Relaxed structures: Ge3Si3N8

One point defect at a time was put into Ge3Si3N8: N vacancy (site 4 of 8); Ge vacancy (site 3 of 3). The perfect cell has 28 atoms. Its lattice was held, and the atoms relaxed.

A neutral N vacancy (site 4 of 8) in Ge3Si3N8 (Pm), 28-atom cell, relaxed in PBEsol (VASP):
27
Lattice="0 -5.9872 0 7.8134 0 -0.0101 3.898 2.9936 6.8075" pbc="T T T"
N 5.375 -2.986 0.106
N 5.375 -0.007 0.106
Ge 5.322 -4.49 1.159
Ge 5.36 -1.497 1.17
Ge 2.246 -1.497 1.515
Ge 2.225 -4.49 1.6
N 1.321 -2.981 2.072
N 1.321 -0.013 2.072
N 3.903 -4.49 2.317
N 6.776 -4.49 2.32
N 3.918 -1.497 2.308
N 6.789 -1.497 2.332
Si 7.567 -2.996 2.8
Si 7.567 0.002 2.8
Si 4.104 1.497 4.035
Si 4.107 -1.497 4.053
N 4.896 -3.002 4.52
N 7.869 -2.995 4.505
N 4.896 0.009 4.52
N 7.869 0.001 4.505
N 10.309 -1.497 4.745
N 10.307 1.497 4.733
Si 9.473 -2.994 5.174
Si 9.473 0.001 5.174
Ge 6.399 -3.076 5.65
Ge 6.399 0.083 5.65
N 6.387 -1.497 6.604

A neutral Ge vacancy (site 3 of 3) in Ge3Si3N8 (Pm), 28-atom cell, spin-polarized, relaxed in PBEsol (VASP):
27
Lattice="0 -5.9872 0 7.8134 0 -0.0101 3.898 2.9936 6.8075" pbc="T T T"
N 5.383 -2.9 0.071
N 5.383 -0.093 0.071
Ge 5.35 -1.497 1.197
Ge 2.218 -4.49 1.587
Ge 2.214 -1.497 1.592
N 1.287 -2.99 2.004
N 1.287 -0.003 2.004
N 3.889 -1.497 2.347
N 3.855 -4.49 2.377
N 6.775 -1.497 2.357
N 6.754 -4.49 2.483
Si 7.548 -3.012 2.764
Si 7.548 0.018 2.764
Si 4.106 -1.497 4.078
Si 4.163 1.497 4.064
N 4.907 -2.985 4.545
N 7.891 -2.951 4.475
N 4.907 -0.008 4.545
N 7.891 -0.042 4.475
N 10.311 -1.497 4.744
N 10.33 1.497 4.703
Si 9.477 -2.991 5.192
Si 9.477 -0.003 5.192
Ge 6.442 -2.987 5.591
Ge 6.442 -0.006 5.591
N 6.377 -1.497 6.598
N 6.41 1.497 6.595
